Tetragonal IrPd from first principles

IrPd was built from Pd (Fm-3m) by making a 1 + 1 superlattice of Pd and Ir (110) planes.

Method
We optimised the atoms and lattice with plane-wave PBEsol in VASP, keeping the symmetry. For comparison we relaxed it with the machine-learned potential PET-OMAD-S.

Computing times, on virtual CPUs of a shared server
Method | k-points | One run
PBEsol (VASP) | 15×15×10 | 25 s on 1 CPU
r2SCAN (VASP) | 15×15×10 | 65 s on 1 CPU
PET-OMAD-S | n/a | under 1 s on 1 CPU
One run is the wall time to compute the 2-atom cell from scratch, at fixed geometry with those k-points, plus any analysis of its bands, orbitals and charges, which differs between methods.

The plasma energy is the unscreened one, from the bands' slopes on the Fermi surface, which was sampled on a fine grid of its own, and not on the k-mesh. It is not the plasmon's energy, which is shifted by transitions between bands. Among metals that have been measured, Drude fits to optical data mostly come within 10% of such values for simple and noble metals. They are up to about 40% lower for transition metals and their compounds, and lower still for strongly correlated ones. The mean over directions is a root mean square. Spin-orbit coupling can matter with Ir: in tests on metals with 5d elements, it lowered the plasma energy by 5% typically and 17% at most. The product ρλ of resistivity and mean free path follows from the Fermi surface alone, which was sampled on a fine grid of its own, and not on the k-mesh. It assumes one mean free path λ for all electrons, and gives neither ρ nor λ by itself. The smaller it is, the less resistivity a thin film's or wire's surfaces add. As a guide to real films it is rough: among metals that have been measured, fits to resistivity against thickness match it for some, and are larger for most, at times tenfold. The mean over directions is a harmonic one. Spin-orbit coupling can matter with Ir: in tests on W and Pt, it raised ρλ by 10 to 25%.

Structure
The crystal is tetragonal (P4/mmm). Its primitive cell in fractional coordinates:
a, b, c = 2.715, 2.715, 3.86 Å; α, β, γ = 90°, 90°, 90°
Ir 0 0 0
Pd 0.5 0.5 0.5

Properties
Method | Formation energy (eV/atom) | Volume per atom (Å³) | Drude plasma energy (mean over directions), in eV | Resistivity times mean free path, ρλ (mean over directions), in 10⁻¹⁶ Ω m²
PBEsol | 0.172 | 14.23 | 7.70 | 4.80
PET-OMAD-S | 0.174 | 14.20 | n/a | n/a

It has no band gap in PBEsol, and the states at the Fermi level are mainly Ir d and Pd d. Local-orbital vdW-DF in the program SIESTA disagrees on the volume per atom, giving 15.47 Å³.

Stability
At 0 K, PBEsol finds no imaginary vibration at the zone centre. In PBEsol it is unstable against its elements.